Computed properties of Sn2Cd2Se3Te (Pmmm)

Sn2Cd2Se3Te was modelled from Sn2Ge2Se3Te (Pmmm; itself made from GeSe by substitution) by replacing Ge by Cd.

Structure relaxed by PBE in the program VASP. Relaxed separately: the machine-learned potential PET-OMat-S.

Computing times, on virtual CPUs of a shared server
Method | k-points | One run
PBE (VASP) | 9×7×5 | 3.8 min on 2 CPUs
PET-OMat-S | n/a | under 1 s on 1 CPU
One run is the wall time to compute the 8-atom cell from scratch, at fixed geometry with those k-points, plus any analysis of its bands, orbitals and charges, which differs between methods.

A machine-learned potential finds that this structure, once disturbed, distorts and gains at least 13 meV per atom. The density of states is a broadened average over interpolated bands, and can be 20% or more from the value at the Fermi level itself.

Property | Method and value
Formation energy (eV/atom) | PBE gives −0.391, PET-OMat-S gives −0.390
Volume per atom (Å³) | PBE gives 26.98, PET-OMat-S gives 27.06
Bulk modulus (GPa) | PET-OMat-S gives 48
Density of states at E_F (states/eV per atom) | PBE gives 0.19

It has no band gap in PBE.

At 0 K, PET-OMat-S finds it unstable, with imaginary vibration at the zone centre (down to 38i cm⁻¹).

The crystal is orthorhombic (Pmmm). Its primitive cell in extended XYZ format, in Å:
8
Lattice="4.2496 0 0 0 5.9366 0 0 0 8.5549" pbc="T T T"
Cd 0 0 0
Cd 0 0 4.277
Se 0 2.968 0
Se 2.125 0 6.498
Se 2.125 0 2.057
Sn 2.125 2.968 6.541
Sn 2.125 2.968 2.014
Te 0 2.968 4.277